Computed properties of Hf2VSe4Te2 (Cm)

This crystal was modelled from Hf2TiSe4Te2 (Cm; itself made from HfSe2 by substitution) by replacing Ti by V.

Method
Structure relaxed by r2SCAN+D3(BJ) in the program VASP. Relaxed separately: rev-vdW-DF2 (VASP).

Computing times, on virtual CPUs of a shared Intel Xeon server
Method | k-points | One run
r2SCAN+D3(BJ) (VASP) | 8×5×8 | not given
rev-vdW-DF2 (VASP) | 8×5×8 | not given
MS-B86bl (VASP) | 8×5×8 | not given
HSE06+D3(BJ) (VASP) | 5×3×5 | not given
PBEsol+DMFT (w2dynamics) | 10×6×10 | 9.3 min on 16 CPUs
One run is the wall time to compute the 9-atom cell from scratch, at fixed geometry with those k-points, plus any analysis of its bands, orbitals and charges, which differs between methods. DMFT's k-points and times are for primitive cells, which can have fewer atoms, and one run covers its bands and all the iterations of its loop.

r2SCAN+D3(BJ) tends to overstate a metal's moments. The density of states is a broadened average over interpolated bands, and can be 20% or more from the value at the Fermi level itself. The spins were started parallel, and another order may lie lower.

Properties
Property | Method and value
Formation energy (eV/atom) | r2SCAN+D3(BJ) gives −1.125, rev-vdW-DF2 gives −0.941
Spin moment per atom (μB) | r2SCAN+D3(BJ) gives 0.17, rev-vdW-DF2 gives 0.15
Volume per atom (Å³) | r2SCAN+D3(BJ) gives 25.54, rev-vdW-DF2 gives 25.02
Density of states at E_F (states/eV per atom) | r2SCAN+D3(BJ) gives 0.29, rev-vdW-DF2 gives 0.43

It has no band gap in r2SCAN+D3(BJ). Dynamical mean-field theory (PBEsol+DMFT in w2dynamics; U = 4.9 eV and J = 0.64 eV on V d; a static U of 3 eV on Se p and 2 eV on Te p) describes the paramagnet at 600 K. Such results depend on U and J, and some true Mott insulators stay metals. The paramagnet is a metal whose quasiparticles are damped, so its mass enhancement is rough. It has a mass enhancement of 2.7 and unscreened d moments of up to 1.6 μB.

Structure
The crystal is monoclinic (Cm). Its primitive cell in extended XYZ format, in Å:
9
Lattice="0 3.6921 0 0.007 0 6.4529 9.6463 -1.8461 0.01" pbc="T T T"
V 0.059 0 6.363
Se 7.608 1.846 4.862
Se 4.264 0 4.884
Se 2.103 0 1.551
Se 0.99 1.846 4.894
Te 8.67 0 1.704
Te 5.382 1.846 1.785
Hf 6.474 0 6.3
Hf 3.078 1.846 6.414